Computed properties of WAlCrN3 (R32)

This crystal was derived from WMoCrN3 (R32; itself made from WN by substitution) by replacing Mo by Al.

VASP relaxed the cell in PBEsol, with PBE PAW potentials (N, Al, Cr_pv, W_sv), a 520 eV cutoff, Gaussian smearing of 0.1 eV. That geometry also served for the hybrid HSE03 (our DFT code) and SCAN (VASP). A copy was also relaxed with the machine-learned potential SevenNet-l3i5.

Computing times, on virtual CPUs of a shared Intel Xeon (Granite Rapids) server
Method | k-points | One run
PBEsol (VASP) | 7×7×7 | not given
SCAN (VASP) | 7×7×7 | not given
HSE03 (our DFT code) | 4×4×4 | 6.7 min on 1 CPU
SevenNet-l3i5 | n/a | 1 s on 1 CPU
One run is the wall time to compute the 12-atom cell from scratch, at fixed geometry with those k-points, plus any analysis of its bands, orbitals and charges, which differs between methods.

The properties listed below are for a state with no moment on Cr. Spin-orbit coupling is left out of the properties listed below, though the crystal holds W. A review of the runs doubts the band gap from HSE03 (our DFT code), as the k-points may have missed a band edge, or a crossing of bands.

The crystal is trigonal (R32). Its primitive cell in extended XYZ format, in Å:
12
Lattice="2.4016 4.1597 0 -2.4016 4.1597 0 0 -2.7731 5.359" pbc="T T T"
N 1.581 2.751 1.335
N -0.81 1.415 1.335
N -0.771 1.393 4.024
N -0.771 4.153 1.335
N -0.81 4.131 4.024
N 1.581 2.795 4.024
Cr 0 2.773 2.679
Cr 0 0 0
Al 0 2.773 0.054
Al 0 2.773 5.305
W 0 5.546 2.717
W 0 0 2.642

Al has 6 N at 2.03 to 2.11 Å; Cr has 6 N at 2.08 to 2.11 Å; W has 6 N at 2.09 to 2.11 Å.

Band gap (eV): PBEsol gives 0.11, HSE03 gives 0.94, SCAN gives 0.48
Formation energy (eV/atom): PBEsol gives −0.698, SevenNet-l3i5 gives −0.487
Volume per atom (Å³): PBEsol gives 8.92, SevenNet-l3i5 gives 9.27

LDA in our DFT code disagrees on the formation energy, giving −0.876 eV/atom.

At 0 K, SevenNet-l3i5 finds it unstable, with imaginary vibration at the zone centre (down to 79i cm⁻¹).